Relaxed structures: Sr6N2OF3

One point defect at a time was put into Sr6N2OF3: F vacancy (site 1 of 2); N interstitial; Cu interstitial. The perfect cell has 36 atoms. Its lattice was held, and the atoms relaxed.

Sr6N2OF3 (C2/m), relaxed in r2SCAN:
{"group": "C2/m", "cell": {"a": 6.479, "b": 11.26, "c": 6.494, "beta": 109.29}, "sites": [["F", "2d", 0, 0.5, 0.5], ["F", "4h", 0, 0.1749, 0.5], ["N", "4g", 0, 0.3336, 0], ["O", "2a", 0, 0, 0], ["Sr", "4i", 0.2388, 0.5, 0.2257], ["Sr", "8j", 0.2429, 0.1679, 0.2269]]}

A neutral F vacancy (site 1 of 2) in Sr6N2OF3 (C2/m), 36-atom cell, relaxed in r2SCAN:
{"group": "C2/m", "cell": {"a": 12.452, "b": 11.26, "c": 10.58, "beta": 115.28}, "sites": [["F", "4g", 0, 0.3405, 0], ["F", "4i", 0.1658, 0.5, 0.3341], ["F", "8j", 0.1717, 0.1774, 0.343], ["N", "4h", 0, 0.3336, 0.5], ["N", "8j", 0.1682, 0.1665, 0.8312], ["O", "2c", 0, 0, 0.5], ["O", "4i", 0.1604, 0.5, 0.8338], ["Sr", "4i", 0.0133, 0, 0.7486], ["Sr", "4i", 0.155, 0.5, 0.5866], ["Sr", "4i", 0.1771, 0.5, 0.0837], ["Sr", "8j", 0.0089, 0.3305, 0.7466], ["Sr", "8j", 0.1567, 0.1682, 0.5855], ["Sr", "8j", 0.1781, 0.1669, 0.0792]]}

A neutral F vacancy (site 1 of 2) in Sr6N2OF3 (C2/m), 36-atom cell, relaxed in PBEsol:
{"group": "C2/m", "cell": {"a": 12.379, "b": 11.147, "c": 10.503, "beta": 115.45}, "sites": [["F", "4g", 0, 0.3403, 0], ["F", "4i", 0.1662, 0.5, 0.3347], ["F", "8j", 0.1716, 0.1762, 0.3428], ["N", "4h", 0, 0.3335, 0.5], ["N", "8j", 0.1678, 0.1664, 0.8316], ["O", "2c", 0, 0, 0.5], ["O", "4i", 0.1613, 0.5, 0.8338], ["Sr", "4i", 0.0128, 0, 0.7486], ["Sr", "4i", 0.1551, 0.5, 0.5864], ["Sr", "4i", 0.1772, 0.5, 0.0834], ["Sr", "8j", 0.0089, 0.3307, 0.7466], ["Sr", "8j", 0.1567, 0.1682, 0.5857], ["Sr", "8j", 0.1778, 0.167, 0.0791]]}

A neutral N interstitial in Sr6N2OF3 (C2/m), 36-atom cell, relaxed in r2SCAN:
37
Lattice="-1.3405 -5.63 -6.0801 -1.3405 5.63 -6.0801 8.3705 0 -6.4715" pbc="T T T"
Sr 3.639 0 -17.038
F 4.977 -1.931 -15.509
F 4.977 1.931 -15.509
N 1.919 0 -15.275
Sr 6.044 -3.748 -13.864
Sr 5.948 0 -13.853
Sr 6.044 3.748 -13.864
Sr 2.729 -1.838 -13.765
Sr 2.729 1.838 -13.765
Sr -0.258 0 -13.661
N 3.976 -3.757 -12.445
N 3.976 3.757 -12.445
N 0.677 -1.909 -12.186
O -2.503 0 -12.195
O 3.968 0 -12.229
N 0.677 1.909 -12.186
Sr 5.008 -1.971 -11.047
Sr 5.008 1.971 -11.047
Sr 1.795 0 -10.9
F 6.236 0 -9.428
F 2.981 -1.818 -9.303
F 2.981 1.818 -9.303
F -0.348 0 -9.166
F -0.44 -3.28 -9.061
F -0.44 3.28 -9.061
Sr 4.2 0 -7.679
Sr 0.89 -1.887 -7.509
Sr 0.89 1.887 -7.509
O 2.066 0 -6.507
N -1.263 -1.862 -6.046
N -1.263 1.862 -6.046
Sr 3.184 -1.745 -4.765
Sr 3.184 1.745 -4.765
Sr -0.071 -3.773 -4.743
Sr -0.268 0 -4.732
Sr -0.071 3.773 -4.743
F 1.784 0 -3.751

A neutral N interstitial in Sr6N2OF3 (C2/m), 36-atom cell, relaxed in PBEsol:
37
Lattice="-1.3254 -5.5734 -6.0459 -1.3254 5.5734 -6.0459 8.2975 0 -6.4399" pbc="T T T"
Sr 3.616 0 -16.94
F 4.936 -1.92 -15.426
F 4.936 1.92 -15.426
N 1.91 0 -15.187
Sr 5.994 -3.714 -13.787
Sr 5.897 0 -13.783
Sr 5.994 3.714 -13.787
Sr 2.711 -1.826 -13.698
Sr 2.711 1.826 -13.698
Sr -0.254 0 -13.587
N 3.945 -3.72 -12.37
N 3.945 3.72 -12.37
O 3.94 0 -12.174
N 0.678 -1.891 -12.126
O -2.473 0 -12.126
N 0.678 1.891 -12.126
Sr 4.968 -1.947 -10.99
Sr 4.968 1.947 -10.99
Sr 1.788 0 -10.851
F 6.188 0 -9.378
F 2.959 -1.801 -9.256
F 2.959 1.801 -9.256
F -0.337 0 -9.119
F -0.436 -3.242 -9.007
F -0.436 3.242 -9.007
Sr 4.161 0 -7.632
Sr 0.883 -1.865 -7.466
Sr 0.883 1.865 -7.466
O 2.054 0 -6.462
N -1.249 -1.844 -6.013
N -1.249 1.844 -6.013
Sr -0.069 -3.735 -4.717
Sr 3.16 -1.734 -4.739
Sr -0.265 0 -4.702
Sr 3.16 1.734 -4.739
Sr -0.069 3.735 -4.717
F 1.779 0 -3.734

A neutral Cu interstitial in Sr6N2OF3 (C2/m), 36-atom cell, relaxed in r2SCAN:
37
Lattice="-1.3405 -5.63 -6.0801 -1.3405 5.63 -6.0801 8.3705 0 -6.4715" pbc="T T T"
Cu 4.718 0 -15.507
Sr 5.927 -3.717 -13.869
Sr 2.674 -1.815 -13.851
Sr 2.674 1.815 -13.851
Sr 5.927 3.717 -13.869
Sr -0.589 0 -13.592
Sr 6.041 0 -13.441
N 0.529 -1.831 -12.271
N 0.529 1.831 -12.271
O 3.763 0 -12.15
Sr 4.843 -1.914 -11.062
Sr 4.843 1.914 -11.062
Sr 1.649 0 -10.95
Sr -1.613 -1.814 -10.691
Sr -1.613 1.814 -10.691
F 6.048 -3.011 -9.42
F 6.057 0 -9.425
F 6.048 3.011 -9.42
F 2.807 -1.946 -9.309
F 2.807 1.946 -9.309
F -0.409 -3.682 -9.151
F -0.409 3.682 -9.151
F 0.176 0 -9.009
Sr 3.929 0 -7.801
Sr 0.735 -1.925 -7.473
Sr 0.735 1.925 -7.473
N 5.013 -1.939 -6.441
N 5.013 1.939 -6.441
O 1.87 0 -6.191
N -1.273 -1.939 -5.936
N -1.273 1.939 -5.936
Sr 6.068 0 -5.407
Sr 3.004 -1.926 -4.908
Sr 3.004 1.926 -4.908
Sr -0.188 0 -4.578
F 3.562 0 -3.373
O -0.021 0 -0.231

A neutral Cu interstitial in Sr6N2OF3 (C2/m), 36-atom cell, relaxed in PBEsol:
37
Lattice="-1.3254 -5.5734 -6.0459 -1.3254 5.5734 -6.0459 8.2975 0 -6.4399" pbc="T T T"
Cu 4.673 0 -15.419
Sr 5.875 -3.689 -13.791
Sr 2.654 -1.789 -13.771
Sr 2.654 1.789 -13.771
Sr 5.875 3.689 -13.791
Sr -0.577 0 -13.521
Sr 6.034 0 -13.389
N 0.53 -1.807 -12.202
N 0.53 1.807 -12.202
O 3.73 0 -12.132
Sr 4.808 -1.884 -11.007
Sr 4.808 1.884 -11.007
Sr 1.635 0 -10.882
Sr -1.597 -1.79 -10.63
Sr -1.597 1.79 -10.63
F 6.017 -2.999 -9.385
F 6.001 0 -9.376
F 6.017 2.999 -9.385
F 2.782 -1.937 -9.259
F 2.782 1.937 -9.259
F -0.394 -3.639 -9.099
F -0.394 3.639 -9.099
F 0.079 0 -8.976
Sr 3.896 0 -7.762
Sr 0.736 -1.909 -7.432
Sr 0.736 1.909 -7.432
N 4.967 -1.928 -6.408
N 4.967 1.928 -6.408
O 1.855 0 -6.156
N -1.256 -1.928 -5.908
N -1.256 1.928 -5.908
Sr 5.975 0 -5.365
Sr 2.975 -1.908 -4.88
Sr 2.975 1.908 -4.88
Sr -0.186 0 -4.552
F 3.63 0 -3.337
O -0.022 0 -0.176
